Relaxed structures: CrN

Films of CrN with (11-20) faces were cut to different thicknesses. Each has the bulk's composition, and bare surfaces. The in-plane lattice was held at the bulk's, and all atoms relaxed.

The (11-20) surface of CrN (P-6m2), 4.0 Å film, relaxed in PBEsol (VASP) (doubtful):
6
Lattice="2.569 0 0 0 4.5875 0 0 0 15.6474" pbc="T T F"
N 0 0.83 6.553
Cr 1.285 2.187 6.647
Cr 1.285 0.037 7.824
N 0 3.103 7.824
Cr 1.285 2.187 9.001
N 0 0.83 9.095

The (11-20) surface of CrN (P-6m2), 5.3 Å film, relaxed in PBEsol (VASP) (doubtful):
8
Lattice="2.569 0 0 0 4.5875 0 0 0 16.9711" pbc="T T F"
N 0 0.825 6.533
Cr 1.285 2.178 6.675
Cr 1.285 0.024 7.79
N 0 3.089 7.8
N 0 0.796 9.171
Cr 1.285 2.318 9.182
Cr 1.285 4.472 10.296
N 0 3.119 10.438

The (11-20) surface of CrN (P-6m2), 6.6 Å film, relaxed in PBEsol (VASP) (doubtful):
10
Lattice="2.569 0 0 0 4.5875 0 0 0 18.2948" pbc="T T F"
N 0 0.82 6.535
Cr 1.285 2.175 6.648
Cr 1.285 0.016 7.799
N 0 3.083 7.801
N 0 0.779 9.147
Cr 1.285 2.325 9.147
Cr 1.285 0.016 10.495
N 0 3.083 10.494
Cr 1.285 2.175 11.647
N 0 0.82 11.76

The (11-20) surface of CrN (P-6m2), 7.9 Å film, relaxed in PBEsol (VASP) (doubtful):
12
Lattice="2.569 0 0 0 4.5875 0 0 0 19.6185" pbc="T T F"
N 0 0.819 6.522
Cr 1.285 2.178 6.659
Cr 1.285 0.017 7.783
N 0 3.086 7.796
N 0 0.77 9.148
Cr 1.285 2.305 9.153
Cr 1.285 0.011 10.466
N 0 3.063 10.47
N 0 0.792 11.822
Cr 1.285 2.311 11.835
Cr 1.285 4.472 12.959
N 0 3.113 13.096
